Relaxed structures: YNiZnSi2

Films of YNiZnSi2 with (100) faces were cut to different thicknesses. Each has the bulk's composition, and bare surfaces. The in-plane lattice was held at the bulk's, and all atoms relaxed.

The (100) surface of YNiZnSi2 (I-4m2), 3.9 Å film, relaxed in r2SCAN (VASP):
10
Lattice="3.9455 0 0 0 10.0579 0 0 0 14.9558" pbc="T T F"
Zn 0 7.637 6.014
Si 1.973 9.143 6.041
Si 1.973 1.392 6.767
Y 1.973 4.587 6.796
Ni 0 2.386 7.395
Ni 1.973 7.415 7.56
Si 0 6.42 8.188
Y 0 9.616 8.16
Zn 1.973 2.608 8.942
Si 0 4.114 8.915

The (100) surface of YNiZnSi2 (I-4m2), 3.9 Å film, relaxed in PBEsol (VASP):
10
Lattice="3.9116 0 0 0 10.0402 0 0 0 14.9558" pbc="T T F"
Zn 0 7.587 6.037
Si 1.956 9.107 6.047
Si 1.956 1.395 6.726
Y 1.956 4.612 6.817
Ni 0 2.399 7.348
Ni 1.956 7.42 7.608
Y 0 9.632 8.139
Si 0 6.415 8.229
Zn 1.956 2.567 8.919
Si 0 4.087 8.909

The (100) surface of YNiZnSi2 (I-4m2), 5.9 Å film, relaxed in r2SCAN (VASP):
15
Lattice="3.9455 0 0 0 10.0579 0 0 0 16.9116" pbc="T T F"
Si 1.973 1.238 6.277
Zn 0 7.519 6.252
Si 1.973 8.893 6.456
Y 1.973 5.084 6.591
Ni 0 2.332 6.796
Zn 1.973 2.444 8.456
Si 0 3.936 8.456
Si 0 6.399 8.456
Ni 1.973 7.588 8.456
Y 0 9.963 8.456
Ni 0 2.332 10.115
Y 1.973 5.084 10.321
Si 1.973 8.893 10.456
Si 1.973 1.238 10.635
Zn 0 7.519 10.659

The (100) surface of YNiZnSi2 (I-4m2), 5.9 Å film, relaxed in PBEsol (VASP):
15
Lattice="3.9116 0 0 0 10.0402 0 0 0 16.9116" pbc="T T F"
Si 1.956 1.243 6.27
Zn 0 7.492 6.271
Si 1.956 8.881 6.471
Y 1.956 5.055 6.609
Ni 0 2.351 6.789
Zn 1.956 2.424 8.456
Si 0 3.931 8.456
Si 0 6.378 8.456
Ni 1.956 7.585 8.456
Y 0 9.962 8.456
Ni 0 2.351 10.123
Y 1.956 5.055 10.302
Si 1.956 8.881 10.441
Si 1.956 1.243 10.642
Zn 0 7.492 10.641

The (100) surface of YNiZnSi2 (I-4m2), 7.8 Å film, relaxed in r2SCAN (VASP):
20
Lattice="3.9455 0 0 0 10.0579 0 0 0 18.8673" pbc="T T F"
Zn 0 7.521 6.177
Si 1.973 1.15 6.298
Y 1.973 5.196 6.548
Si 1.973 8.806 6.535
Ni 0 2.307 6.732
Zn 1.973 2.495 8.364
Si 0 3.942 8.362
Si 0 6.34 8.384
Y 0 9.987 8.446
Ni 1.973 7.573 8.61
Ni 0 2.544 10.257
Y 1.973 4.958 10.421
Si 1.973 1.311 10.484
Zn 0 7.524 10.504
Si 1.973 8.971 10.506
Ni 1.973 7.336 12.135
Y 0 0.167 12.319
Si 0 3.778 12.332
Si 0 6.179 12.569
Zn 1.973 2.492 12.691

The (100) surface of YNiZnSi2 (I-4m2), 7.8 Å film, relaxed in PBEsol (VASP):
20
Lattice="3.9116 0 0 0 10.0402 0 0 0 18.8673" pbc="T T F"
Zn 0 7.495 6.195
Si 1.956 1.167 6.311
Y 1.956 5.136 6.57
Si 1.956 8.803 6.56
Ni 0 2.33 6.741
Zn 1.956 2.484 8.389
Si 0 3.936 8.385
Si 0 6.324 8.374
Y 0 9.984 8.463
Ni 1.956 7.561 8.603
Ni 0 2.541 10.265
Y 1.956 4.964 10.404
Si 1.956 1.304 10.494
Zn 0 7.504 10.478
Si 1.956 8.956 10.482
Ni 1.956 7.35 12.126
Y 0 0.116 12.297
Si 0 3.783 12.307
Si 0 6.187 12.556
Zn 1.956 2.475 12.672
